Relaxed structures: Y2SiGeO7

In Y2SiGeO7, every Y atom was replaced by Al, In or La. Each began in the structure of Y2SiGeO7, and the atoms and the lattice relaxed within its symmetry.

In2SiGeO7 (Cm), held on the lattice of Y2SiGeO7, relaxed in r2SCAN (VASP):
{"group": "Cm", "cell": {"a": 6.946, "b": 9.07, "c": 4.847, "beta": 101.96}, "sites": [["Ge", "2a", 0.2789, 0.5, 0.5943], ["In", "4b", 0.4978, 0.1898, 0.0007], ["O", "2a", 0.0104, 0, 0.5055], ["O", "2a", 0.1099, 0.5, 0.2654], ["O", "2a", 0.3928, 0, 0.7033], ["O", "4b", 0.231, 0.1509, 0.2152], ["O", "4b", 0.2648, 0.3383, 0.7963], ["Si", "2a", 0.2207, 0, 0.4072]]}

In2SiGeO7 (Cm), held on the lattice of Y2SiGeO7, relaxed in PBEsol (VASP):
{"group": "Cm", "cell": {"a": 6.912, "b": 9.042, "c": 4.846, "beta": 101.95}, "sites": [["Ge", "2a", 0.2769, 0.5, 0.5948], ["In", "4b", 0.4979, 0.1902, 0.0006], ["O", "2a", 0.0107, 0, 0.5082], ["O", "2a", 0.1079, 0.5, 0.2644], ["O", "2a", 0.3966, 0, 0.7039], ["O", "4b", 0.2317, 0.1522, 0.2146], ["O", "4b", 0.2634, 0.3369, 0.7956], ["Si", "2a", 0.222, 0, 0.4071]]}
